Trigonal HfTa2C2Si from first principles

This crystal was built from ZrTa2C2Si (P-3m1; itself made from TaC by substitution) by replacing Zr by Hf.

Method
VASP relaxed the cell in PBEsol, with PBE PAW potentials (C, Si, Hf_pv, Ta_pv), a 520 eV cutoff, Gaussian smearing of 0.1 eV. A copy was also relaxed with the machine-learned potential MACE-MPA-0.

Computing times, on virtual CPUs of a shared server
Method | k-points | Work | Runs | Total CPU time
PBEsol (VASP) | 14×14×4 | 5 cells of 6 atoms, relaxed | 32 | 27 min
r2SCAN (VASP) | 14×14×4 | 2 cells of 6 atoms, fixed geometry | 7 | 12 min
MACE-MPA-0 | n/a | 5 cells of 6 atoms, relaxed, some with phonons and elastic constants | 126 | 1 min
This crystal was computed as one of a series. A total includes any relaxation, mostly from another method's geometry, and further runs for band edges, spin states, other properties or references, whose cells and meshes can differ.

A machine-learned potential finds that this structure, once disturbed, distorts and gains at least 28 meV per atom. The density of states is a broadened average over interpolated bands, and can be 20% or more from the value at the Fermi level itself. The formation energy's elemental references include diamond-cubic C.

Structure
The crystal is trigonal (P-3m1). Its primitive cell in fractional coordinates:
a, b, c = 3.144, 3.144, 9.298 Å; α, β, γ = 90°, 90°, 120°
C 0.6667 0.3333 0.1503
C 0.3333 0.6667 0.8497
Si 0 0 0.5
Hf 0 0 0
Ta 0.6667 0.3333 0.7247
Ta 0.3333 0.6667 0.2753

Properties
Property | Method and value
Formation energy (eV/atom) | PBEsol gives −0.644, MACE-MPA-0 gives −0.615
Volume per atom (Å³) | PBEsol gives 13.26, MACE-MPA-0 gives 13.60
Bulk modulus (GPa) | MACE-MPA-0 gives 198
Density of states at E_F (states/eV per atom) | PBEsol gives 0.58

It has no band gap in PBEsol, and the states at the Fermi level are mainly Ta d.

Stability
At 0 K, MACE-MPA-0 finds it unstable, with imaginary vibration in a supercell of 24 atoms (down to 164i cm⁻¹).